Computed properties of FeCo7 (P-6m2)

This crystal was modelled from Co (P63/mmc) by replacing 12.5% of the Co by Fe in an ordered pattern.

Method
PBEsol: plane-wave DFT (Quantum ESPRESSO), gave the structure
SevenNet-l3i5: machine-learned potential, relaxed for itself
r2SCAN: meta-GGA DFT (VASP), at the PBEsol geometry

Computing times, on virtual CPUs of a shared server
Method | k-points | One run
PBEsol (Quantum ESPRESSO) | 9×8×8 | 6.1 min on 8 CPUs
r2SCAN (VASP) | 9×8×8 | not given
SevenNet-l3i5 | n/a | 1.7 s on 1 CPU
One run is the wall time to compute the 8-atom cell from scratch, at fixed geometry with those k-points, plus any analysis of its bands, orbitals and charges, which differs between methods.

The density of states is a broadened average over interpolated bands, and can be 20% or more from the value at the Fermi level itself. The spins were started parallel, and another order may lie lower.

Properties
Property | PBEsol | SevenNet-l3i5 | r2SCAN
Formation energy (eV/atom) | 0.022 | −0.020 | n/a
Spin moment per atom (μB) | 1.68 | n/a | 1.86
Volume per atom (Å³) | 10.47 | 10.81 | n/a
Bulk modulus (GPa) | n/a | 112 | n/a
Density of states within 0.4 eV of E_F (states/eV per atom) | 1.05 | n/a | 0.90

It has no band gap in PBEsol, and the states at the Fermi level are mainly Co d. In VASP, PBEsol gives a density of states within 0.4 eV of E_F of 1.14 states/eV per atom. The force field MEAM disagrees on the bulk modulus, giving 205 GPa.

Stability
At 0 K, SevenNet-l3i5 finds no imaginary vibration in a supercell of 64 atoms. In PBEsol it is unstable against its elements.

Structure
Hexagonal, P-6m2 (No. 187), with a = 4.913 Å, c = 4.005 Å
Fe 1b (0, 0, 1/2)
Co 3k (0.5002, 0.0003, 1/2), 3j (0.1674, 0.3347, 0), 1e (2/3, 1/3, 0)